Relaxed structures: HgZn3S4

In HgZn3S4, every Zn atom was replaced by Mg or Cd. Each began in the structure of HgZn3S4, and the atoms and the lattice relaxed within its symmetry.

HgZn3S4 (P-4m2), relaxed in PBEsol (VASP):
{"group": "P-4m2", "cell": {"a": 3.86, "c": 11.088}, "sites": [["Hg", "1b", 0.5, 0.5, 0], ["S", "2g", 0, 0.5, 0.382], ["S", "2g", 0, 0.5, 0.8527], ["Zn", "1c", 0.5, 0.5, 0.5], ["Zn", "2e", 0, 0, 0.2639]]}

HgZn3S4 (P-4m2), relaxed in LDA (GPAW):
{"group": "P-4m2", "cell": {"a": 3.808, "c": 10.963}, "sites": [["Hg", "1b", 0.5, 0.5, 0], ["S", "2g", 0, 0.5, 0.3822], ["S", "2g", 0, 0.5, 0.8518], ["Zn", "1c", 0.5, 0.5, 0.5], ["Zn", "2e", 0, 0, 0.2643]]}

HgZn3S4 (P-4m2), relaxed in rSCAN (VASP):
{"group": "P-4m2", "cell": {"a": 3.875, "c": 11.186}, "sites": [["Hg", "1b", 0.5, 0.5, 0], ["S", "2g", 0, 0.5, 0.3824], ["S", "2g", 0, 0.5, 0.8518], ["Zn", "1c", 0.5, 0.5, 0.5], ["Zn", "2e", 0, 0, 0.2647]]}

HgMg3S4 (P-4m2), relaxed in LDA (GPAW):
{"group": "P-4m2", "cell": {"a": 4.019, "c": 11.147}, "sites": [["Hg", "1b", 0.5, 0.5, 0], ["Mg", "1c", 0.5, 0.5, 0.5], ["Mg", "2e", 0, 0, 0.2557], ["S", "2g", 0, 0.5, 0.3778], ["S", "2g", 0, 0.5, 0.8646]]}

HgMg3S4 (P-4m2), relaxed in rSCAN (VASP):
{"group": "P-4m2", "cell": {"a": 4.057, "c": 11.344}, "sites": [["Hg", "1b", 0.5, 0.5, 0], ["Mg", "1c", 0.5, 0.5, 0.5], ["Mg", "2e", 0, 0, 0.257], ["S", "2g", 0, 0.5, 0.3785], ["S", "2g", 0, 0.5, 0.8623]]}

HgCd3S4 (P-4m2), relaxed in PBEsol (VASP):
{"group": "P-4m2", "cell": {"a": 4.139, "c": 11.669}, "sites": [["Cd", "1c", 0.5, 0.5, 0.5], ["Cd", "2e", 0, 0, 0.2512], ["Hg", "1b", 0.5, 0.5, 0], ["S", "2g", 0, 0.5, 0.3756], ["S", "2g", 0, 0.5, 0.8728]]}

HgCd3S4 (P-4m2), relaxed in LDA (CP2K):
{"group": "P-4m2", "cell": {"a": 4.112, "c": 11.589}, "sites": [["Cd", "1c", 0.5, 0.5, 0.5], ["Cd", "2e", 0, 0, 0.2506], ["Hg", "1b", 0.5, 0.5, 0], ["S", "2g", 0, 0.5, 0.3753], ["S", "2g", 0, 0.5, 0.8738]]}

HgCd3S4 (P-4m2), held on the lattice of HgZn3S4, relaxed in PBEsol (VASP):
{"group": "P-4m2", "cell": {"a": 3.86, "c": 11.088}, "sites": [["Cd", "1c", 0.5, 0.5, 0.5], ["Cd", "2e", 0, 0, 0.2517], ["Hg", "1b", 0.5, 0.5, 0], ["S", "2g", 0, 0.5, 0.3758], ["S", "2g", 0, 0.5, 0.8723]]}

HgCd3S4 (P-4m2), held on the lattice of HgZn3S4, relaxed in LDA (CP2K):
{"group": "P-4m2", "cell": {"a": 3.822, "c": 10.995}, "sites": [["Cd", "1c", 0.5, 0.5, 0.5], ["Cd", "2e", 0, 0, 0.2513], ["Hg", "1b", 0.5, 0.5, 0], ["S", "2g", 0, 0.5, 0.3757], ["S", "2g", 0, 0.5, 0.8728]]}
